Relaxed structures: In2Ga2PAs3

One point defect at a time was put into In2Ga2PAs3: In vacancy (next to 3 As and 1 P); Ga-on-In antisite (next to 3 As and 1 P). The perfect cell has 32 atoms. Its lattice was held, and the atoms relaxed.

In2Ga2PAs3 (R3m), relaxed in PBE (VASP):
{"group": "R3m", "cell": {"a": 4.179, "c": 41.142}, "sites": [["As", "3a", 0, 0, 0.2523], ["As", "3a", 0, 0, 0.4963], ["As", "3a", 0, 0, 0.9984], ["Ga", "3a", 0, 0, 0.4359], ["Ga", "3a", 0, 0, 0.9381], ["In", "3a", 0, 0, 0.1873], ["In", "3a", 0, 0, 0.6895], ["P", "3a", 0, 0, 0.7523]]}

A neutral In vacancy (next to 3 As and 1 P) in In2Ga2PAs3 (R3m), 32-atom cell, spin-polarized, relaxed in PBE (VASP):
{"group": "R3m", "cell": {"a": 8.357, "c": 41.142}, "sites": [["As", "3a", 0, 0, 0.255], ["As", "3a", 0, 0, 0.4954], ["As", "3a", 0, 0, 0.9982], ["As", "9b", 0.0011, 0.5006, 0.2523], ["As", "9b", 0.1675, 0.335, 0.8289], ["As", "9b", 0.1916, 0.3832, 0.3341], ["Ga", "3a", 0, 0, 0.4347], ["Ga", "3a", 0, 0, 0.9379], ["Ga", "9b", 0.1668, 0.3335, 0.7675], ["Ga", "9b", 0.1687, 0.3374, 0.2742], ["In", "3a", 0, 0, 0.1894], ["In", "9b", 0.1667, 0.3334, 0.5208], ["In", "9b", 0.1725, 0.3449, 0.0204], ["P", "3a", 0, 0, 0.7532], ["P", "9b", 0.1668, 0.3337, 0.084]]}

A neutral Ga-on-In antisite (next to 3 As and 1 P) in In2Ga2PAs3 (R3m), 32-atom cell, relaxed in PBE (VASP):
{"group": "R3m", "cell": {"a": 8.357, "c": 41.142}, "sites": [["As", "3a", 0, 0, 0.2535], ["As", "3a", 0, 0, 0.4962], ["As", "3a", 0, 0, 0.9983], ["As", "9b", 0.0002, 0.5001, 0.2523], ["As", "9b", 0.0005, 0.5003, 0.4958], ["As", "9b", 0.1739, 0.3479, 0.3332], ["Ga", "3a", 0, 0, 0.4358], ["Ga", "3a", 0, 0, 0.6895], ["Ga", "3a", 0, 0, 0.9381], ["Ga", "9b", 0.0011, 0.5005, 0.435], ["Ga", "9b", 0.168, 0.336, 0.2724], ["In", "3a", 0, 0, 0.1875], ["In", "9b", 0.1668, 0.3337, 0.5206], ["In", "9b", 0.167, 0.3339, 0.0227], ["P", "3a", 0, 0, 0.7489], ["P", "9b", 0.1667, 0.3335, 0.0854]]}
